Relaxed structures: CoNiSi2

Biaxial strain was applied to CoNiSi2 in the (010) plane. Positive strain is tensile. Indices refer to the conventional cell of the ordered crystal (Pmc21). The atoms and the rest of the lattice relaxed, so that the only stress is the imposed one.

CoNiSi2 (Pmc21), -1.5% biaxial strain in the (010) plane, relaxed in PBE (VASP):
{"group": "Pmc2_1", "cell": {"a": 3.081, "b": 5.907, "c": 5.167}, "sites": [["Co", "2b", 0.5, 0.4443, 0.4939], ["Ni", "2a", 0, 0.0551, 0.5035], ["Si", "2a", 0, 0.3256, 0.1857], ["Si", "2b", 0.5, 0.1889, 0.8169]]}

CoNiSi2 (Pmc21), +1.5% biaxial strain in the (010) plane, relaxed in PBE (VASP):
{"group": "Pmc2_1", "cell": {"a": 3.174, "b": 5.754, "c": 5.325}, "sites": [["Co", "2b", 0.5, 0.4424, 0.4937], ["Ni", "2a", 0, 0.0577, 0.5037], ["Si", "2a", 0, 0.33, 0.185], ["Si", "2b", 0.5, 0.1846, 0.8176]]}

CoNiSi2 (Pmc21), +3% biaxial strain in the (010) plane, relaxed in PBE (VASP):
{"group": "Pmc2_1", "cell": {"a": 3.221, "b": 5.681, "c": 5.404}, "sites": [["Co", "2b", 0.5, 0.4419, 0.494], ["Ni", "2a", 0, 0.059, 0.5035], ["Si", "2a", 0, 0.3322, 0.1849], ["Si", "2b", 0.5, 0.1822, 0.8175]]}

CoNiSi2 (Pmc21), +3% biaxial strain in the (010) plane, other dimensions held, relaxed in PBE (VASP):
{"group": "Pmc2_1", "cell": {"a": 3.221, "b": 5.829, "c": 5.404}, "sites": [["Co", "2b", 0.5, 0.4439, 0.4952], ["Ni", "2a", 0, 0.0567, 0.502], ["Si", "2a", 0, 0.3305, 0.1862], ["Si", "2b", 0.5, 0.1851, 0.8166]]}
